Crystal record: Nb7Cu (I4/mmm)

Nb7Cu was modelled from V7Pt (I4/mmm) by replacing V by Nb, then replacing Pt by Cu.

The geometry is from r2SCAN (VASP, 500 eV cutoff) under symmetry constraints. Values from PBEsol (Quantum ESPRESSO), the machine-learned potential PET-OMat-S and vdW-DF3-opt1 (Quantum ESPRESSO) follow a separate relaxation.

Computing times, on virtual CPUs of a shared AMD EPYC server
Method | k-points | One run
r2SCAN (VASP) | 8×8×8 | not given
r2SCAN (GPAW) | 8×8×8 | not given
PBEsol (Quantum ESPRESSO) | 8×8×8 | 2.4 min on 8 CPUs
vdW-DF3-opt1 (Quantum ESPRESSO) | 8×8×8 | 2.9 min on 8 CPUs
PET-OMat-S | n/a | under 1 s on 1 CPU
One run is the wall time to compute the 8-atom cell from scratch, at fixed geometry with those k-points, plus any analysis of its bands, orbitals and charges, which differs between methods.

vdW-DF3-opt1 is a nonlocal van der Waals functional of the third generation, whose exchange and kernel were fitted together to molecular dimers. The density of states is a broadened average over interpolated bands, and can be 20% or more from the value at the Fermi level itself.

Property | r2SCAN | PBEsol | PET-OMat-S | vdW-DF3-opt1
Formation energy (eV/atom) | 0.072 | 0.067 | 0.076 | 0.065
Volume per atom (Å³) | 17.34 | 16.85 | 17.67 | 16.98
Bulk modulus (GPa) | n/a | n/a | 160 | n/a
Density of states at E_F (states/eV per atom) | 1.01 | 1.02 | n/a | 1.04

It has no band gap in r2SCAN, and the states at the Fermi level are mainly Nb d. The tight-binding model GFN1-xTB disagrees on the bulk modulus, giving 97 GPa.

At 0 K, PET-OMat-S finds no imaginary vibration in a supercell of 64 atoms. In r2SCAN it is unstable against its elements.

{"space_group": "I4/mmm (No. 139)", "abc_angstrom": [4.598, 4.598, 13.122], "angles": [90, 90, 90], "sites": [["Nb", "2a", 0, 0, 0], ["Nb", "4e", 0, 0, 0.246], ["Nb", "8g", 0, 0.5, 0.1239], ["Cu", "2b", 0, 0, 0.5]]}